Al4Sb3Se (Cmmm)

Al4Sb3Se was derived from Sc4Sb3Se (Cmmm) by replacing Sc by Al.

How was it computed?
r2SCAN: meta-GGA DFT (VASP), gave the structure
MACE-MPA-0: machine-learned potential, relaxed for itself
BEEF-vdW: plane-wave DFT (VASP), relaxed for itself

Computing times, on virtual CPUs of a shared AMD EPYC server
Method | k-points | One run
r2SCAN (VASP) | 6×6×9 | 2.5 min on 1 CPU
BEEF-vdW (VASP) | 6×6×9 | 2.1 min on 1 CPU
SCAN (VASP) | 6×6×9 | 4.1 min on 1 CPU
MACE-MPA-0 | n/a | under 1 s on 1 CPU
One run is the wall time to compute the 8-atom cell from scratch, at fixed geometry with those k-points, plus any analysis of its bands, orbitals and charges, which differs between methods.

A machine-learned potential finds that this structure, once disturbed, distorts and gains at least 20 meV per atom. BEEF-vdW is a GGA with nonlocal correlation for dispersion forces, fitted with surface chemistry in mind. The density of states is a broadened average over interpolated bands, and can be 20% or more from the value at the Fermi level itself.

Where are the atoms?
Orthorhombic, Cmmm (No. 65), with a = 8.126 Å, b = 11.235 Å, c = 3.968 Å
Al 4g (0.249, 0, 0), 4j (0, 0.2480, 1/2)
Se 2d (0, 0, 1/2)
Sb 2c (0, 1/2, 1/2), 4e (1/4, 1/4, 0)

What does the calculation predict?
Property | r2SCAN | MACE-MPA-0 | BEEF-vdW
Formation energy (eV/atom) | −0.095 | −0.110 | −0.032
Volume per atom (Å³) | 22.64 | 22.47 | 23.25
Bulk modulus (GPa) | n/a | 58 | n/a
Density of states at E_F (states/eV per atom) | 0.37 | n/a | 0.43

It has no band gap in r2SCAN.

What is known of its stability?
At 0 K, MACE-MPA-0 finds it unstable, with imaginary vibration at the zone centre (down to 60i cm⁻¹).